Relaxed structures: Zn2GaAl3O8

In Zn2GaAl3O8, one Zn atom in 4 was replaced by Mg or Cu. All runs used one cell of 28 atoms, in which the atoms and the lattice relaxed.

Zn2GaAl3O8 (R-3m), relaxed in PBE (VASP):
{"group": "R-3m", "cell": {"a": 5.81, "c": 14.405}, "sites": [["Al", "9e", 0, 0.5, 0], ["Ga", "3b", 0, 0, 0.5], ["O", "6c", 0, 0, 0.2641], ["O", "18h", 0.0328, 0.5164, 0.2582], ["Zn", "6c", 0, 0, 0.1258]]}

Zn2GaAl3O8 (R-3m), relaxed in SCAN (GPAW):
{"group": "R-3m", "cell": {"a": 5.74, "c": 14.235}, "sites": [["Al", "9e", 0, 0.5, 0], ["Ga", "3b", 0, 0, 0.5], ["O", "6c", 0, 0, 0.2637], ["O", "18h", 0.0312, 0.5156, 0.2581], ["Zn", "6c", 0, 0, 0.126]]}

Mg substituting for Zn in Zn2GaAl3O8 (R-3m), 1 in 4, relaxed in PBE (VASP):
28
Lattice="2.9043 5.0304 0 5.8086 0 0 0 -3.3536 -9.6009" pbc="T T T"
Al 4.362 -0.835 -9.597
Al 7.256 -0.835 -9.597
Al 5.809 1.671 -9.597
O 2.904 -1.677 -8.598
O 5.809 -1.521 -8.515
O 4.491 0.761 -8.515
O 7.126 0.761 -8.515
Mg 2.904 1.677 -7.797
Ga 5.809 0 -7.212
Zn 2.904 -1.677 -6.604
O 1.309 -0.756 -5.886
O 4.5 -0.756 -5.886
O 5.809 1.512 -5.886
O 2.904 1.677 -5.807
Al 1.456 0.841 -4.801
Al 4.353 0.841 -4.801
Al 2.904 3.349 -4.801
O 5.809 0 -3.807
O 2.904 0.164 -3.717
O 4.214 2.433 -3.717
O 7.403 2.433 -3.717
Zn 5.809 3.354 -2.988
Ga 2.904 1.677 -2.396
Zn 5.809 0 -1.819
O 1.594 0.92 -1.079
O 4.215 0.92 -1.079
O 2.904 3.19 -1.079
O 5.809 3.354 -0.999

Cu substituting for Zn in Zn2GaAl3O8 (R-3m), 1 in 4, spin-polarized, relaxed in PBE (VASP):
28
Lattice="2.8993 5.0217 0 5.7986 0 0 0 -3.3478 -9.6372" pbc="T T T"
O 2.899 -1.674 -8.645
O 5.799 -1.509 -8.554
O 4.492 0.754 -8.554
O 7.105 0.754 -8.554
Cu 2.899 1.674 -7.816
Ga 5.799 0 -7.212
Zn 2.899 -1.674 -6.649
O 1.309 -0.756 -5.904
O 4.49 -0.756 -5.904
O 5.799 1.511 -5.904
O 2.899 1.674 -5.796
Al 1.453 0.839 -4.817
Al 4.345 0.839 -4.817
Al 2.899 3.344 -4.817
O 5.799 0 -3.821
O 2.899 0.161 -3.725
O 4.209 2.43 -3.725
O 7.388 2.43 -3.725
Zn 5.799 3.348 -2.995
Ga 2.899 1.674 -2.413
Zn 5.799 0 -1.829
O 1.591 0.918 -1.089
O 4.208 0.918 -1.089
O 2.899 3.185 -1.089
O 5.799 3.348 -1.001
Al 2.899 0.004 -0.009
Al 1.453 2.509 -0.009
Al 4.346 2.509 -0.009

Cu substituting for Zn in Zn2GaAl3O8 (R-3m), 1 in 4, spin-polarized, relaxed in SCAN (GPAW):
28
Lattice="2.8654 4.963 0 5.7308 0 0 0 -3.3087 -9.5226" pbc="T T T"
O 2.865 -1.654 -8.534
O 5.731 -1.497 -8.453
O 4.434 0.749 -8.453
O 7.027 0.749 -8.453
Cu 2.865 1.654 -7.718
Ga 5.731 0 -7.132
Zn 2.865 -1.654 -6.57
O 1.3 -0.75 -5.835
O 4.431 -0.75 -5.835
O 5.731 1.501 -5.835
O 2.865 1.654 -5.732
Al 1.435 0.828 -4.759
Al 4.296 0.828 -4.759
Al 2.865 3.306 -4.759
O 5.731 0 -3.768
O 2.865 0.152 -3.68
O 4.167 2.406 -3.68
O 7.295 2.406 -3.68
Zn 5.731 3.309 -2.957
Ga 2.865 1.654 -2.384
Zn 5.731 0 -1.808
O 1.566 0.904 -1.077
O 4.165 0.904 -1.077
O 2.865 3.155 -1.077
O 5.731 3.309 -0.996
Al 2.865 0.003 -0.008
Al 1.435 2.48 -0.008
Al 4.296 2.48 -0.008
